Relaxed structures: Sr2Zr2Ir4Ga

In Sr2Zr2Ir4Ga, every Zr atom was replaced by Ti or Ta. Each began in the structure of Sr2Zr2Ir4Ga, and the atoms and the lattice relaxed within its symmetry.

Sr2Ta2Ir4Ga (C2/m), held on the lattice of Sr2Zr2Ir4Ga, relaxed in PBE (VASP):
{"group": "C2/m", "cell": {"a": 10.988, "b": 4.067, "c": 8.976, "beta": 109.08}, "sites": [["Ga", "2d", 0, 0.5, 0.5], ["Ir", "4i", 0.0006, 0, 0.6982], ["Ir", "4i", 0.1265, 0, 0.0719], ["Sr", "4i", 0.2332, 0.5, 0.3298], ["Ta", "4i", 0.1317, 0.5, 0.8927]]}
